Relaxed structures: Cs2SrSn2S4

Films of Cs2SrSn2S4 were cut with (100) or (110) faces. Each has the bulk's composition, and bare surfaces. Indices refer to the conventional cell of the ordered crystal (C2/m). The in-plane lattice was held at the bulk's, and all atoms relaxed.

Cs2SrSn2S4 (C2/m), relaxed in LDA (SIESTA):
{"group": "C2/m", "cell": {"a": 17.45, "b": 4.063, "c": 8.588, "beta": 117.81}, "sites": [["Cs", "4i", 0.1162, 0, 0.5416], ["S", "4i", 0.0424, 0.5, 0.7981], ["S", "4i", 0.1857, 0, 0.2404], ["Sn", "4i", 0.1942, 0.5, 0.0484], ["Sr", "2a", 0, 0, 0]]}

The (100) surface of Cs2SrSn2S4 (C2/m), 7.9 Å film, relaxed in HSE06 (our DFT code):
9
Lattice="4.1582 0 0 0 8.8153 0 0 0 19.0361" pbc="T T F"
Sn 0 2.764 6.498
S 2.079 4.387 6.6
Cs 2.079 7.932 7.609
S 0 2.036 8.953
Sr 2.079 4.173 9.518
S 0 6.31 10.083
Cs 2.079 0.414 11.427
S 2.079 3.959 12.436
Sn 0 5.582 12.538

The (100) surface of Cs2SrSn2S4 (C2/m), 7.9 Å film, relaxed in PBEsol (our DFT code):
9
Lattice="4.099 0 0 0 8.6881 0 0 0 19.0361" pbc="T T F"
Sn 0 2.704 6.533
S 2.05 4.347 6.622
Cs 2.05 7.843 7.655
S 0 1.976 8.996
Sr 2.05 4.113 9.518
S 0 6.25 10.04
Cs 2.05 0.383 11.381
S 2.05 3.878 12.414
Sn 0 5.522 12.503

The (100) surface of Cs2SrSn2S4 (C2/m), 7.9 Å film, relaxed in r2SCAN (our DFT code):
9
Lattice="4.1438 0 0 0 8.8333 0 0 0 19.0361" pbc="T T F"
Sn 0 2.758 6.499
S 2.072 4.398 6.596
Cs 2.072 7.971 7.611
S 0 2.033 8.963
Sr 2.072 4.181 9.518
S 0 6.33 10.073
Cs 2.072 0.392 11.425
S 2.072 3.965 12.44
Sn 0 5.604 12.537

The (100) surface of Cs2SrSn2S4 (C2/m), 7.9 Å film, relaxed in LDA (SIESTA):
9
Lattice="4.0628 0 0 0 8.5881 0 0 0 19.0361" pbc="T T F"
Sn 0 2.671 6.538
S 2.031 4.347 6.644
Cs 2.031 7.79 7.696
S 0 1.926 9.026
Sr 2.031 4.065 9.518
S 0 6.205 10.01
Cs 2.031 0.341 11.34
S 2.031 3.783 12.392
Sn 0 5.46 12.499

The (110) surface of Cs2SrSn2S4 (C2/m), 7.9 Å film, relaxed in HSE06 (our DFT code):
18
Lattice="8.8153 0.0009 0 -4.1719 8.3364 0 0 0 20.587" pbc="T T F"
Cs 4.401 3.041 6.745
S -1.126 8.301 7.045
Sn -2.252 6.168 7.21
S 1.527 3.961 8.26
Sr 0.954 1.152 8.619
S 4.785 6.667 9.047
Sn -0.706 4.455 9.086
S 7.032 2.252 9.152
Cs 1.412 7.45 9.237
S 1.783 0.934 11.435
Cs 3.231 4.071 11.35
S -0.141 4.854 11.54
Sn -3.466 7.066 11.501
Sr -0.954 2.032 11.968
S 3.117 7.561 12.327
Sn -1.92 5.353 13.376
S 5.769 3.221 13.541
Cs 4.415 0.144 13.842

The (110) surface of Cs2SrSn2S4 (C2/m), 7.9 Å film, relaxed in PBEsol (our DFT code):
18
Lattice="8.6881 -0.0024 0 -4.115 8.1252 0 0 0 20.587" pbc="T T F"
Cs 4.288 3.288 7.023
S 3.017 0.208 7.052
Sn -2.022 6.119 7.234
S 1.377 4.048 8.375
Sr 0.781 1.258 8.507
S 4.552 6.557 8.674
Cs 1.322 7.423 9.315
S 6.817 2.326 9.415
Sn -0.768 4.529 9.469
Sn -3.348 6.699 11.118
S 1.87 0.775 11.172
Cs 3.25 3.803 11.272
S 0.02 4.669 11.913
Sr -0.782 1.845 12.08
S 3.196 7.178 12.212
Sn -2.094 5.109 13.353
S 5.67 2.893 13.535
Cs 0.285 7.938 13.563

The (110) surface of Cs2SrSn2S4 (C2/m), 7.9 Å film, relaxed in r2SCAN (our DFT code):
18
Lattice="8.8333 -0.0107 0 -4.1914 8.2767 0 0 0 20.587" pbc="T T F"
Cs 4.363 3.216 6.902
S 3.044 0.091 7.057
Sn -2.151 6.181 7.219
S 1.407 4.032 8.288
Sr 0.824 1.215 8.52
S 4.675 6.631 8.825
S 6.97 2.317 9.331
Sn -0.758 4.528 9.305
Cs 1.329 7.498 9.338
Cs 3.309 3.927 11.249
S 1.86 0.832 11.256
Sn -3.437 6.908 11.282
S -0.037 4.795 11.762
Sr -0.828 1.945 12.067
S 3.231 7.393 12.299
Sn -2.045 5.256 13.368
S 5.785 3.058 13.53
Cs 0.275 8.21 13.685

The (110) surface of Cs2SrSn2S4 (C2/m), 7.9 Å film, relaxed in LDA (SIESTA):
18
Lattice="8.5881 -0.0016 0 -4.0667 7.9801 0 0 0 20.587" pbc="T T F"
S 3.004 0.251 7.089
Cs 4.247 3.257 7.106
Sn -1.96 5.995 7.241
S 1.341 4.018 8.363
Sr 0.725 1.251 8.484
S 4.437 6.423 8.628
Cs 1.268 7.319 9.402
S 6.687 2.285 9.488
Sn -0.786 4.494 9.533
S 1.9 0.761 11.099
Sn -3.281 6.534 11.054
Cs 3.253 3.708 11.185
S 0.084 4.604 11.959
Sr -0.725 1.797 12.103
S 3.18 7.008 12.224
Sn -2.107 5.033 13.346
S 5.583 2.795 13.498
Cs 0.274 7.77 13.481
